Relaxed structures: HfPdSi

One point defect at a time was put into HfPdSi: Pd-on-Si antisite; Hf vacancy; Pd-on-Hf antisite. The perfect cell has 24 atoms. Its lattice was held, and the atoms relaxed.

A neutral Pd-on-Si antisite in HfPdSi (Pnma), 24-atom cell, relaxed in r2SCAN (VASP):
24
Lattice="-6.5632 3.8697 0 6.5632 3.8697 0 0 -3.8697 -7.5541" pbc="T T T"
Pd -2.246 0.967 -7.103
Pd 4.271 0.967 -7.048
Pd -4.896 0.967 -6.62
Si 1.713 0.967 -6.628
Hf -0.176 -0.946 -6.163
Hf -0.176 2.881 -6.163
Hf -3.487 2.889 -5.158
Hf 3.076 2.916 -5.158
Si -1.602 0.967 -4.727
Si 4.978 0.967 -4.688
Pd 0.934 0.967 -4.247
Pd 0.86 4.837 -4.112
Pd -0.975 -0.941 -3.293
Pd -0.975 2.876 -3.293
Si -4.993 2.905 -2.875
Si 1.57 2.899 -2.875
Hf -3.092 0.967 -2.453
Hf 3.453 0.967 -2.414
Hf 0.23 0.967 -1.312
Hf 0.18 4.837 -1.345
Si -1.689 2.882 -0.928
Si 4.874 2.922 -0.928
Pd -4.199 2.801 -0.559
Pd 2.364 3.003 -0.559

A neutral Pd-on-Si antisite in HfPdSi (Pnma), 24-atom cell, relaxed in PBEsol (GPAW):
24
Lattice="-6.5308 3.8596 0 6.5308 3.8596 0 0 -3.8596 -7.5303" pbc="T T T"
Pd -2.241 0.965 -7.083
Pd 4.247 0.965 -7.033
Pd -4.865 0.965 -6.595
Si 1.713 0.965 -6.605
Hf -0.173 -0.945 -6.148
Hf -0.173 2.875 -6.148
Hf -3.471 2.873 -5.14
Hf 3.06 2.917 -5.14
Si -1.582 0.965 -4.711
Si 4.952 0.965 -4.677
Pd 0.93 0.965 -4.229
Pd 0.856 4.825 -4.106
Pd -0.967 -0.942 -3.287
Pd -0.967 2.872 -3.287
Si -4.973 2.897 -2.862
Si 1.557 2.893 -2.862
Hf -3.076 0.965 -2.446
Hf 3.437 0.965 -2.409
Hf 0.23 0.965 -1.304
Hf 0.177 4.825 -1.338
Si -1.686 2.876 -0.927
Si 4.845 2.914 -0.927
Pd -4.18 2.801 -0.55
Pd 2.351 2.989 -0.55

A neutral Hf vacancy in HfPdSi (Pnma), 24-atom cell, relaxed in r2SCAN (VASP):
23
Lattice="-6.5632 3.8697 0 6.5632 3.8697 0 0 -3.8697 -7.5541" pbc="T T T"
Pd -2.302 0.967 -7.093
Pd 4.259 0.967 -7.1
Si -4.857 0.967 -6.62
Si 1.758 0.967 -6.604
Hf -0.183 -0.951 -6.211
Hf -0.183 2.885 -6.211
Hf -3.455 2.88 -5.105
Hf 3.108 2.925 -5.105
Si 4.98 0.967 -4.737
Si -1.562 0.967 -4.619
Pd 0.928 0.967 -4.256
Pd 1.033 4.837 -4.22
Pd -0.944 -1.011 -3.309
Pd -0.944 2.945 -3.309
Si -4.965 2.88 -2.829
Si 1.598 2.924 -2.829
Hf 3.449 0.967 -2.442
Hf 0.146 0.967 -1.379
Hf 0.191 4.837 -1.34
Si -1.78 2.88 -0.973
Si 4.784 2.925 -0.973
Pd -4.261 2.939 -0.478
Pd 2.302 2.865 -0.478

A neutral Hf vacancy in HfPdSi (Pnma), 24-atom cell, relaxed in PBEsol (GPAW):
23
Lattice="-6.5308 3.8596 0 6.5308 3.8596 0 0 -3.8596 -7.5303" pbc="T T T"
Pd -2.302 0.965 -7.07
Pd 4.234 0.965 -7.08
Si -4.832 0.965 -6.596
Si 1.749 0.965 -6.584
Hf -0.187 -0.944 -6.196
Hf -0.187 2.874 -6.196
Hf -3.436 2.882 -5.093
Hf 3.095 2.908 -5.093
Si 4.969 0.965 -4.723
Si -1.556 0.965 -4.597
Pd 0.928 0.965 -4.234
Pd 1.015 4.825 -4.208
Pd -0.933 -1.004 -3.301
Pd -0.933 2.934 -3.301
Si -4.931 2.861 -2.816
Si 1.6 2.928 -2.816
Hf 3.434 0.965 -2.437
Hf 0.151 0.965 -1.377
Hf 0.18 4.825 -1.33
Si -1.78 2.866 -0.977
Si 4.751 2.923 -0.977
Pd -4.238 2.927 -0.47
Pd 2.293 2.862 -0.47

A neutral Pd-on-Hf antisite in HfPdSi (Pnma), 24-atom cell, relaxed in r2SCAN (VASP):
24
Lattice="-6.5632 3.8697 0 6.5632 3.8697 0 0 -3.8697 -7.5541" pbc="T T T"
Pd -2.325 0.967 -7.056
Pd 4.246 0.967 -7.074
Si -4.853 0.967 -6.635
Si 1.732 0.967 -6.579
Hf -0.18 -0.967 -6.205
Hf -0.18 2.902 -6.205
Hf -3.456 2.901 -5.112
Hf 3.107 2.904 -5.112
Si 4.981 0.967 -4.721
Si -1.552 0.967 -4.63
Pd 0.917 0.967 -4.241
Pd 1.006 4.837 -4.238
Pd -0.931 -1.004 -3.295
Pd -0.931 2.939 -3.295
Si -4.96 2.879 -2.82
Si 1.603 2.926 -2.82
Pd -3.118 0.967 -2.633
Hf 3.455 0.967 -2.432
Hf 0.134 0.967 -1.376
Hf 0.2 4.837 -1.326
Si -1.761 2.891 -0.944
Si 4.802 2.914 -0.944
Pd -4.248 2.924 -0.478
Pd 2.315 2.88 -0.478

A neutral Pd-on-Hf antisite in HfPdSi (Pnma), 24-atom cell, relaxed in PBEsol (GPAW):
24
Lattice="-6.5308 3.8596 0 6.5308 3.8596 0 0 -3.8596 -7.5303" pbc="T T T"
Pd 4.22 0.965 -7.056
Pd -2.319 0.965 -7.042
Si -4.827 0.965 -6.615
Si 1.726 0.965 -6.557
Hf -0.183 -0.961 -6.191
Hf -0.183 2.891 -6.191
Hf -3.439 2.894 -5.093
Hf 3.092 2.896 -5.093
Si 4.966 0.965 -4.709
Si -1.544 0.965 -4.616
Pd 0.917 0.965 -4.222
Pd 1 4.825 -4.222
Pd -0.924 -0.998 -3.29
Pd -0.924 2.928 -3.29
Si -4.935 2.867 -2.809
Si 1.596 2.923 -2.809
Pd -3.096 0.965 -2.594
Hf 3.439 0.965 -2.429
Hf 0.135 0.965 -1.375
Hf 0.194 4.825 -1.319
Si -1.761 2.878 -0.95
Si 4.77 2.912 -0.95
Pd -4.226 2.913 -0.472
Pd 2.305 2.877 -0.472
